Computed properties of ZrTaMo (Cmme)

This crystal was modelled from Ta2Mo (Fmmm; itself made from Ta by substitution) by making a 2 + 2 superlattice of Ta and Zr (100) planes.

PBE: plane-wave DFT (VASP), gave the structure

Computing times, on virtual CPUs of a shared server
Method | k-points | One run
PBE (VASP) | 6×5×6 | 2.8 min on 4 CPUs
r2SCAN (VASP) | 6×5×6 | 3.7 min on 8 CPUs
One run is the wall time to compute the 12-atom cell from scratch, at fixed geometry with those k-points, plus any analysis of its bands, orbitals and charges, which differs between methods.

The density of states is a broadened average over interpolated bands, and can be 20% or more from the value at the Fermi level itself.

Method | Formation energy (eV/atom) | Volume per atom (Å³) | Density of states within 0.4 eV of E_F (states/eV per atom)
PBE | 0.048 | 18.75 | 1.12

It has no band gap in PBE, and the states at the Fermi level are mainly Zr d, Mo d and Ta d. The machine-learned potential SevenNet-0 has no result, as its cell changes shape by over a third as it relaxes.

In PBE it is unstable against its elements.

The crystal is orthorhombic (Cmme). Its primitive cell in POSCAR format:
ZrTaMo
1.0
-4.9285 0 0
0 0 -6.6966
2.4642 -6.8183 0
Mo Zr Ta
4 4 4
Direct
0 0.012 0
0 0.4924 0
0.5 0.2576 0
0.5 0.738 0
0.3439 0.0072 0.6878
0.8439 0.7428 0.6878
0.6561 0.0072 0.3122
0.1561 0.7428 0.3122
0.3422 0.4899 0.6843
0.8422 0.2601 0.6843
0.6578 0.4899 0.3157
0.1578 0.2601 0.3157